Relaxed structures: BaIrO2

In BaIrO2, a fraction x of the O atoms was replaced by S. Every composition used one cell of 8 atoms with 4 of these sites, and the atoms and the lattice relaxed.

BaIrO2 (Cmcm), unstable to distortion according to a learned potential, relaxed in vdW-DF-cx (SIESTA):
{"group": "Cmcm", "cell": {"a": 5.618, "b": 9.393, "c": 5.173}, "sites": [["Ba", "4c", 0, 0.3469, 0.75], ["Ir", "4a", 0, 0, 0], ["O", "8g", 0.2323, 0.0935, 0.75]]}

Ba2Ir2SO3 (Pm), unstable to distortion according to a learned potential, relaxed in PBEsol (our DFT code):
{"group": "Pm", "cell": {"a": 5.376, "b": 5.302, "c": 5.838, "beta": 116.42}, "sites": [["Ba", "1a", 0.6896, 0, 0.3466], ["Ba", "1b", 0.2999, 0.5, 0.635], ["Ir", "2c", 0.9962, 0.2544, 0.0067], ["O", "1a", 0.1635, 0, 0.2968], ["O", "1b", 0.8179, 0.5, 0.1582], ["O", "1b", 0.8225, 0.5, 0.714], ["S", "1a", 0.2141, 0, 0.8361]]}

Ba2Ir2SO3 (Pm), unstable to distortion according to a learned potential, relaxed in vdW-DF-cx (SIESTA):
{"group": "Pm", "cell": {"a": 5.423, "b": 5.318, "c": 5.824, "beta": 116.76}, "sites": [["Ba", "1a", 0.6916, 0, 0.3645], ["Ba", "1b", 0.3035, 0.5, 0.6327], ["Ir", "2c", 0.9946, 0.2542, 0.0042], ["O", "1a", 0.1564, 0, 0.2997], ["O", "1b", 0.8042, 0.5, 0.1463], ["O", "1b", 0.8258, 0.5, 0.7034], ["S", "1a", 0.2292, 0, 0.845]]}

BaIrSO (P21/m), unstable to distortion according to a learned potential, relaxed in PBEsol (our DFT code):
{"group": "P2_1/m", "cell": {"a": 5.312, "b": 5.472, "c": 6.058, "beta": 114.49}, "sites": [["Ba", "2e", 0.3155, 0.75, 0.6502], ["Ir", "2a", 0, 0, 0], ["O", "2e", 0.1524, 0.25, 0.2707], ["S", "2e", 0.2251, 0.25, 0.8325]]}

BaIrSO (P21/m), unstable to distortion according to a learned potential, relaxed in vdW-DF-cx (SIESTA):
{"group": "P2_1/m", "cell": {"a": 5.337, "b": 5.476, "c": 5.95, "beta": 114.19}, "sites": [["Ba", "2e", 0.3077, 0.75, 0.621], ["Ir", "2a", 0, 0, 0], ["O", "2e", 0.1457, 0.25, 0.2806], ["S", "2e", 0.2524, 0.25, 0.8477]]}

Ba2Ir2S3O (Pm), unstable to distortion according to a learned potential, relaxed in PBEsol (our DFT code):
{"group": "Pm", "cell": {"a": 6.0, "b": 5.438, "c": 6.184, "beta": 117.06}, "sites": [["Ba", "1a", 0.6288, 0, 0.3236], ["Ba", "1b", 0.3101, 0.5, 0.642], ["Ir", "2c", 0.0043, 0.2561, 0.9967], ["O", "1b", 0.8983, 0.5, 0.7176], ["S", "1a", 0.13, 0, 0.3301], ["S", "1a", 0.6594, 0, 0.8346], ["S", "1b", 0.3648, 0.5, 0.1587]]}

Ba2Ir2S3O (Pm), unstable to distortion according to a learned potential, relaxed in vdW-DF-cx (SIESTA):
{"group": "Pm", "cell": {"a": 5.987, "b": 5.454, "c": 6.196, "beta": 117.7}, "sites": [["Ba", "1a", 0.6667, 0, 0.3672], ["Ba", "1b", 0.3265, 0.5, 0.6376], ["Ir", "2c", 0.9938, 0.2566, 0.9877], ["O", "1b", 0.8703, 0.5, 0.6991], ["S", "1a", 0.1443, 0, 0.3257], ["S", "1a", 0.6403, 0, 0.8528], ["S", "1b", 0.3644, 0.5, 0.1423]]}

BaIrS2 (Cmcm), relaxed in PBEsol (our DFT code):
{"group": "Cmcm", "cell": {"a": 6.508, "b": 10.687, "c": 5.483}, "sites": [["Ba", "4c", 0, 0.3502, 0.75], ["Ir", "4a", 0, 0, 0], ["S", "8g", 0.2387, 0.0987, 0.75]]}

BaIrS2 (Cmcm), relaxed in vdW-DF-cx (SIESTA):
{"group": "Cmcm", "cell": {"a": 6.553, "b": 10.661, "c": 5.514}, "sites": [["Ba", "4c", 0, 0.3503, 0.75], ["Ir", "4a", 0, 0, 0], ["S", "8g", 0.241, 0.1009, 0.75]]}
